Relaxed structures: CaNiGe

In CaNiGe, every Ge atom was replaced by Si, Sn or Pb. Each began in the structure of CaNiGe, and the atoms and the lattice relaxed within its symmetry.

CaNiGe (P4/nmm), relaxed in LDA (VASP):
{"group": "P4/nmm", "origin": 2, "cell": {"a": 4.084, "c": 6.48}, "sites": [["Ca", "2c", 0.25, 0.25, 0.6775], ["Ge", "2c", 0.25, 0.25, 0.1855], ["Ni", "2a", 0.25, 0.75, 0]]}

CaNiGe (P4/nmm), relaxed in OFR2 (VASP):
{"group": "P4/nmm", "origin": 2, "cell": {"a": 4.138, "c": 6.55}, "sites": [["Ca", "2c", 0.25, 0.25, 0.6779], ["Ge", "2c", 0.25, 0.25, 0.1844], ["Ni", "2a", 0.25, 0.75, 0]]}

CaNiGe (P4/nmm), relaxed in HSE06 (our DFT code):
{"group": "P4/nmm", "origin": 2, "cell": {"a": 4.231, "c": 6.521}, "sites": [["Ca", "2c", 0.25, 0.25, 0.6786], ["Ge", "2c", 0.25, 0.25, 0.1728], ["Ni", "2a", 0.25, 0.75, 0]]}

CaNiGe (P4/nmm), relaxed in WC (SIESTA):
{"group": "P4/nmm", "origin": 2, "cell": {"a": 4.124, "c": 6.557}, "sites": [["Ca", "2c", 0.25, 0.25, 0.6769], ["Ge", "2c", 0.25, 0.25, 0.1878], ["Ni", "2a", 0.25, 0.75, 0]]}

CaNiSi (P4/nmm), relaxed in PBEsol (our DFT code):
{"group": "P4/nmm", "origin": 2, "cell": {"a": 4.046, "c": 6.591}, "sites": [["Ca", "2c", 0.25, 0.25, 0.6735], ["Ni", "2a", 0.25, 0.75, 0], ["Si", "2c", 0.25, 0.25, 0.1717]]}

CaNiSi (P4/nmm), relaxed in LDA (VASP):
{"group": "P4/nmm", "origin": 2, "cell": {"a": 4.011, "c": 6.502}, "sites": [["Ca", "2c", 0.25, 0.25, 0.6726], ["Ni", "2a", 0.25, 0.75, 0], ["Si", "2c", 0.25, 0.25, 0.173]]}

CaNiSi (P4/nmm), relaxed in OFR2 (VASP):
{"group": "P4/nmm", "origin": 2, "cell": {"a": 4.061, "c": 6.58}, "sites": [["Ca", "2c", 0.25, 0.25, 0.6744], ["Ni", "2a", 0.25, 0.75, 0], ["Si", "2c", 0.25, 0.25, 0.1721]]}

CaNiSi (P4/nmm), relaxed in HSE06 (our DFT code):
{"group": "P4/nmm", "origin": 2, "cell": {"a": 4.135, "c": 6.535}, "sites": [["Ca", "2c", 0.25, 0.25, 0.6741], ["Ni", "2a", 0.25, 0.75, 0], ["Si", "2c", 0.25, 0.25, 0.1613]]}

CaNiSn (P4/nmm), relaxed in OFR2 (VASP):
{"group": "P4/nmm", "origin": 2, "cell": {"a": 4.41, "c": 6.749}, "sites": [["Ca", "2c", 0.25, 0.25, 0.6877], ["Ni", "2a", 0.25, 0.75, 0], ["Sn", "2c", 0.25, 0.25, 0.1933]]}

CaNiSn (P4/nmm), relaxed in HSE06 (our DFT code):
{"group": "P4/nmm", "origin": 2, "cell": {"a": 4.497, "c": 6.742}, "sites": [["Ca", "2c", 0.25, 0.25, 0.6866], ["Ni", "2a", 0.25, 0.75, 0], ["Sn", "2c", 0.25, 0.25, 0.1823]]}

CaNiPb (P4/nmm), relaxed in PBEsol (our DFT code):
{"group": "P4/nmm", "origin": 2, "cell": {"a": 4.483, "c": 6.775}, "sites": [["Ca", "2c", 0.25, 0.25, 0.6976], ["Ni", "2a", 0.25, 0.75, 0], ["Pb", "2c", 0.25, 0.25, 0.2054]]}

CaNiPb (P4/nmm), relaxed in LDA (VASP):
{"group": "P4/nmm", "origin": 2, "cell": {"a": 4.429, "c": 6.678}, "sites": [["Ca", "2c", 0.25, 0.25, 0.6975], ["Ni", "2a", 0.25, 0.75, 0], ["Pb", "2c", 0.25, 0.25, 0.2068]]}

CaNiPb (P4/nmm), relaxed in OFR2 (VASP):
{"group": "P4/nmm", "origin": 2, "cell": {"a": 4.484, "c": 6.769}, "sites": [["Ca", "2c", 0.25, 0.25, 0.6961], ["Ni", "2a", 0.25, 0.75, 0], ["Pb", "2c", 0.25, 0.25, 0.2046]]}

CaNiPb (P4/nmm), relaxed in HSE06 (our DFT code):
{"group": "P4/nmm", "origin": 2, "cell": {"a": 4.579, "c": 6.78}, "sites": [["Ca", "2c", 0.25, 0.25, 0.6948], ["Ni", "2a", 0.25, 0.75, 0], ["Pb", "2c", 0.25, 0.25, 0.193]]}

CaNiPb (P4/nmm), relaxed in WC (SIESTA):
{"group": "P4/nmm", "origin": 2, "cell": {"a": 4.431, "c": 6.815}, "sites": [["Ca", "2c", 0.25, 0.25, 0.6931], ["Ni", "2a", 0.25, 0.75, 0], ["Pb", "2c", 0.25, 0.25, 0.2104]]}

CaNiSn (P4/nmm), held on the lattice of CaNiGe, relaxed in r2SCAN (our DFT code):
{"group": "P4/nmm", "origin": 2, "cell": {"a": 4.167, "c": 6.595}, "sites": [["Ca", "2c", 0.25, 0.25, 0.6794], ["Ni", "2a", 0.25, 0.75, 0], ["Sn", "2c", 0.25, 0.25, 0.2078]]}

CaNiSn (P4/nmm), held on the lattice of CaNiGe, relaxed in PBEsol (our DFT code):
{"group": "P4/nmm", "origin": 2, "cell": {"a": 4.128, "c": 6.573}, "sites": [["Ca", "2c", 0.25, 0.25, 0.6787], ["Ni", "2a", 0.25, 0.75, 0], ["Sn", "2c", 0.25, 0.25, 0.2105]]}

CaNiSn (P4/nmm), held on the lattice of CaNiGe, relaxed in LDA (VASP):
{"group": "P4/nmm", "origin": 2, "cell": {"a": 4.084, "c": 6.48}, "sites": [["Ca", "2c", 0.25, 0.25, 0.6789], ["Ni", "2a", 0.25, 0.75, 0], ["Sn", "2c", 0.25, 0.25, 0.2117]]}

CaNiSn (P4/nmm), held on the lattice of CaNiGe, relaxed in OFR2 (VASP):
{"group": "P4/nmm", "origin": 2, "cell": {"a": 4.137, "c": 6.553}, "sites": [["Ca", "2c", 0.25, 0.25, 0.6784], ["Ni", "2a", 0.25, 0.75, 0], ["Sn", "2c", 0.25, 0.25, 0.2096]]}

CaNiSn (P4/nmm), held on the lattice of CaNiGe, relaxed in HSE06 (our DFT code):
{"group": "P4/nmm", "origin": 2, "cell": {"a": 4.23, "c": 6.524}, "sites": [["Ca", "2c", 0.25, 0.25, 0.679], ["Ni", "2a", 0.25, 0.75, 0], ["Sn", "2c", 0.25, 0.25, 0.2017]]}
